Computed properties of W7Cr (C2/m)

W7Cr was built from W7Mo (C2/m; itself made from W by substitution) by replacing Mo by Cr.

Structure relaxed by PBE in the program GPAW. Relaxed separately: the machine-learned potential PET-OMat-S and r2SCAN (VASP).

Computing times, on virtual CPUs of a shared server
Method | k-points | One run
PBE (GPAW) | 9×9×8 | 4 min on 8 CPUs
r2SCAN (VASP) | 9×9×8 | not given
PET-OMat-S | n/a | under 1 s on 1 CPU
One run is the wall time to compute the 8-atom cell from scratch, at fixed geometry with those k-points, plus any analysis of its bands, orbitals and charges, which differs between methods.

The density of states is a broadened average over interpolated bands, and can be 20% or more from the value at the Fermi level itself. The properties listed below are for a state with no moment on Cr.

Monoclinic, C2/m (No. 12), with a = 5.458 Å, b = 8.899 Å, c = 5.465 Å, β = 109.6°
Cr 2c (0, 0, 1/2)
W 8j (0.252, 0.251, 0.252), 2a (0, 0, 0), 2d (0, 1/2, 1/2), 2b (0, 1/2, 0)

At 0 K, PET-OMat-S finds no imaginary vibration in a supercell of 64 atoms. In PBE it is unstable against its elements.

Property | PBE | PET-OMat-S | r2SCAN
Formation energy (eV/atom) | 0.041 | 0.042 | 0.075
Volume per atom (Å³) | 15.63 | 15.68 | 15.24
Bulk modulus (GPa) | n/a | 283 | n/a
Density of states at E_F (states/eV per atom) | 0.52 | n/a | 0.45

It has no band gap in PBE, and the states at the Fermi level are mainly W d and Cr d.